Relaxed structures: LiH3NI

In LiH3NI, every I atom was replaced by Cl or Br. Each began in the structure of LiH3NI, and the atoms and the lattice relaxed within its symmetry.

LiH3NI (P21), relaxed in HSE06+D3 (VASP):
{"group": "P2_1", "cell": {"a": 4.496, "b": 5.999, "c": 7.442, "beta": 107.38}, "sites": [["H", "2a", 0.1246, 0.6182, 0.2053], ["H", "2a", 0.154, 0.2665, 0.9331], ["H", "2a", 0.1968, 0.7853, 0.0512], ["I", "2a", 0.3459, 0.7751, 0.6907], ["Li", "2a", 0.1723, 0.0019, 0.3463], ["N", "2a", 0.0737, 0.771, 0.1451]]}

LiH3NI (P21), relaxed in rev-vdW-DF2 (VASP):
{"group": "P2_1", "cell": {"a": 4.5, "b": 5.981, "c": 7.45, "beta": 107.44}, "sites": [["H", "2a", 0.1229, 0.6145, 0.2065], ["H", "2a", 0.1547, 0.2659, 0.9349], ["H", "2a", 0.2008, 0.7818, 0.0517], ["I", "2a", 0.3469, 0.7812, 0.6939], ["Li", "2a", 0.1738, 0.0046, 0.3476], ["N", "2a", 0.0748, 0.7699, 0.1459]]}

LiH3NI (P21), relaxed in r2SCAN+D3(BJ) (VASP):
{"group": "P2_1", "cell": {"a": 4.501, "b": 5.868, "c": 7.429, "beta": 107.51}, "sites": [["H", "2a", 0.1169, 0.6126, 0.202], ["H", "2a", 0.1559, 0.268, 0.938], ["H", "2a", 0.1972, 0.7818, 0.0494], ["I", "2a", 0.3461, 0.781, 0.6921], ["Li", "2a", 0.1731, 0.0045, 0.3461], ["N", "2a", 0.0716, 0.7701, 0.1425]]}

LiH3NCl (P21), relaxed in rev-vdW-DF2 (VASP):
{"group": "P2_1", "cell": {"a": 3.811, "b": 5.536, "c": 6.8, "beta": 102.73}, "sites": [["Cl", "2a", 0.3215, 0.7858, 0.6662], ["H", "2a", 0.1641, 0.227, 0.892], ["H", "2a", 0.1787, 0.7969, 0.0113], ["H", "2a", 0.231, 0.6127, 0.2062], ["Li", "2a", 0.1943, 0.0268, 0.3635], ["N", "2a", 0.1045, 0.7688, 0.1461]]}

LiH3NCl (P21), relaxed in r2SCAN+D3(BJ) (VASP):
{"group": "P2_1", "cell": {"a": 3.764, "b": 5.485, "c": 6.719, "beta": 103.78}, "sites": [["Cl", "2a", 0.3265, 0.7845, 0.6676], ["H", "2a", 0.1672, 0.7955, 0.0101], ["H", "2a", 0.1842, 0.2324, 0.9003], ["H", "2a", 0.2077, 0.6106, 0.2047], ["Li", "2a", 0.1906, 0.0258, 0.3647], ["N", "2a", 0.0881, 0.7691, 0.1433]]}

LiH3NBr (P21), relaxed in r2SCAN+D3(BJ) (VASP) (doubtful: two programs disagree under rev-vdW-DF2):
{"group": "P2_1", "cell": {"a": 4.045, "b": 5.685, "c": 6.973, "beta": 105.68}, "sites": [["Br", "2a", 0.3405, 0.7809, 0.6805], ["H", "2a", 0.1699, 0.7971, 0.0248], ["H", "2a", 0.1766, 0.6136, 0.2053], ["H", "2a", 0.1798, 0.241, 0.9138], ["Li", "2a", 0.1791, 0.0156, 0.3596], ["N", "2a", 0.076, 0.7698, 0.1447]]}

LiH3NBr (P21), relaxed in rev-vdW-DF2 (Quantum ESPRESSO) (doubtful: two programs disagree under rev-vdW-DF2):
{"group": "P2_1", "cell": {"a": 4.098, "b": 5.774, "c": 7.069, "beta": 105.45}, "sites": [["Br", "2a", 0.3376, 0.7825, 0.68], ["H", "2a", 0.1675, 0.2351, 0.9085], ["H", "2a", 0.1733, 0.7985, 0.0244], ["H", "2a", 0.1949, 0.6169, 0.2063], ["Li", "2a", 0.181, 0.0157, 0.3564], ["N", "2a", 0.0857, 0.7693, 0.1457]]}

LiH3NBr (P21), held on the lattice of LiH3NI, relaxed in HSE06+D3 (VASP):
{"group": "P2_1", "cell": {"a": 4.495, "b": 5.998, "c": 7.444, "beta": 107.4}, "sites": [["Br", "2a", 0.3339, 0.7483, 0.6679], ["H", "2a", 0.1332, 0.6241, 0.2118], ["H", "2a", 0.1458, 0.2721, 0.927], ["H", "2a", 0.2055, 0.7927, 0.0585], ["Li", "2a", 0.1811, 0.0039, 0.3656], ["N", "2a", 0.0816, 0.777, 0.1517]]}

LiH3NBr (P21), held on the lattice of LiH3NI, relaxed in rev-vdW-DF2 (VASP):
{"group": "P2_1", "cell": {"a": 4.5, "b": 5.981, "c": 7.45, "beta": 107.44}, "sites": [["Br", "2a", 0.3351, 0.7572, 0.6713], ["H", "2a", 0.1368, 0.6208, 0.2139], ["H", "2a", 0.1467, 0.2675, 0.9278], ["H", "2a", 0.2065, 0.788, 0.056], ["Li", "2a", 0.1827, 0.0096, 0.363], ["N", "2a", 0.0833, 0.7749, 0.1515]]}

LiH3NBr (P21), held on the lattice of LiH3NI, relaxed in r2SCAN+D3(BJ) (VASP):
{"group": "P2_1", "cell": {"a": 4.507, "b": 5.868, "c": 7.417, "beta": 107.49}, "sites": [["Br", "2a", 0.3349, 0.7555, 0.6699], ["H", "2a", 0.1379, 0.6194, 0.2138], ["H", "2a", 0.1455, 0.2667, 0.9258], ["H", "2a", 0.2031, 0.7898, 0.0565], ["Li", "2a", 0.1825, 0.0114, 0.3659], ["N", "2a", 0.0826, 0.7753, 0.1522]]}
